AlGa5N6 (Cm)

This crystal was derived from InGa5N6 (Cm; itself made from GaN by substitution) by replacing In by Al.

Method
VASP relaxed the cell in PBEsol, with PBE PAW potentials (N, Al, Ga_d), a 520 eV cutoff, Gaussian smearing of 0.02 eV. A copy was also relaxed with the machine-learned potential MACE-MPA-0.

Computing times, on virtual CPUs of a shared server
Method | k-points | One run
PBEsol (VASP) | 9×9×4 | 2.6 min on 6 CPUs
MACE-MPA-0 | n/a | under 1 s on 1 CPU
One run is the wall time to compute the 12-atom cell from scratch, at fixed geometry with those k-points, plus any analysis of its bands, orbitals and charges, which differs between methods.

Properties
Property | PBEsol | MACE-MPA-0
Band gap (eV) | 2.23 | n/a
Formation energy (eV/atom) | −0.773 | −0.689
Volume per atom (Å³) | 11.21 | 11.52
Bulk modulus (GPa) | n/a | 158
Harmonic-mean electron mass (m_e) | 0.197 | n/a

In PBEsol the gap is direct; the valence edge is mainly N p; the conduction edge is mainly N s and Ga s. The tight-binding model GFN1-xTB disagrees on the volume per atom, giving 12.85 Å³.

Experiment
The measured band gap is 3.73 eV (quoted by Wei et al., 2024; one of 2 reports; on samples of about this composition whose sites are disordered), while PBEsol gives 2.23 eV.

Stability
At 0 K, MACE-MPA-0 finds no imaginary vibration in a supercell of 48 atoms.

Structure
data_AlGa5N6
_symmetry_space_group_name_H-M 'Cm'
_symmetry_Int_Tables_number 8
_cell_length_a 11.682
_cell_length_b 3.17
_cell_length_c 7.529
_cell_angle_alpha 90
_cell_angle_beta 105.19
_cell_angle_gamma 90
loop_
_atom_site_label
_atom_site_fract_x
_atom_site_fract_y
_atom_site_fract_z
N1 0.261 0 0.3989
N2 0.3186 0 0.0142
N3 0.9302 0 0.7359
N4 0.9887 0 0.3444
N5 0.597 0 0.0769
N6 0.6524 0 0.6818
Ga1 0.3901 0 0.2777
Ga2 0.0559 0 0.6095
Ga3 0.7775 0 0.5539
Ga4 0.7215 0 0.9457
Ga5 0.4451 0 0.8897
Al1 0.1119 0 0.2213